Ba2CaZnC4O12 (Pm)

This crystal was derived from BaCaC2O6 (P21) by replacing 50% of the Ca by Sr in an ordered pattern, then replacing Sr by Zn.

How was it computed?
We optimised the atoms and lattice with plane-wave r2SCAN in our DFT code, keeping the symmetry. We then ran the hybrid HSE06 (VASP) on the result.

Computing times, on virtual CPUs of a shared Intel Xeon server
Method | k-points | One run
r2SCAN (our DFT code) | 4×4×3 | 2.6 min on 2 CPUs
RS-DDH (VASP) | 2×3×2 | not given
HSE06 (VASP) | 3×3×2 | not given
One run is the wall time to compute the 20-atom cell from scratch, at fixed geometry with those k-points, plus any analysis of its bands, orbitals and charges, which differs between methods. One run of RS-DDH (VASP) leaves out the run for its permittivity. Semilocal runs correct the energies, forces and stresses of HSE06 (VASP) for a coarse k-mesh, and a single run's time leaves them out.

A machine-learned potential finds that this structure, once disturbed, distorts and gains at least 11 meV per atom. The formation energy's elemental references include diamond-cubic C. The HSE06 k-mesh is coarse, which can put its gap about 0.05 eV off.

Where are the atoms?
The crystal is monoclinic, Pm (No. 6), with a = 6.653 Å, b = 5.104 Å, c = 7.818 Å, β = 107.9°. Its sites are C 1b (0.259, 1/2, 0.630), 1a (0.756, 0, 0.398), 1b (0.243, 1/2, 0.090), 1a (0.737, 0, 0.879); O 1b (0.061, 1/2, 0.107), 1a (0.918, 0, 0.862), 2c (0.199, 0.281, 0.684), 2c (0.823, 0.217, 0.351), 2c (0.346, 0.282, 0.088), 2c (0.633, 0.214, 0.885), 1b (0.357, 1/2, 0.514), 1a (0.634, 0, 0.495); Zn 1a (0.329, 0, 0.877); Ca 1b (0.689, 1/2, 0.120); Ba 1a (0.212, 0, 0.349), 1b (0.803, 1/2, 0.663).

What does the calculation predict?
Property | r2SCAN | HSE06
Band gap (eV) | 4.35 | 5.68
Formation energy (eV/atom) | −2.214 | n/a
Volume per atom (Å³) | 12.63 | n/a
Harmonic-mean electron mass (m_e) | 1.019 | n/a

In r2SCAN the gap is indirect; the valence edge is mainly O p; the conduction edge is mainly Zn s and C p. The hybrid RS-DDH in the program VASP disagrees on the band gap, giving 7.38 eV.

What is known of its stability?
At 0 K, r2SCAN finds it unstable, with imaginary vibration at the zone centre (down to 68i cm⁻¹).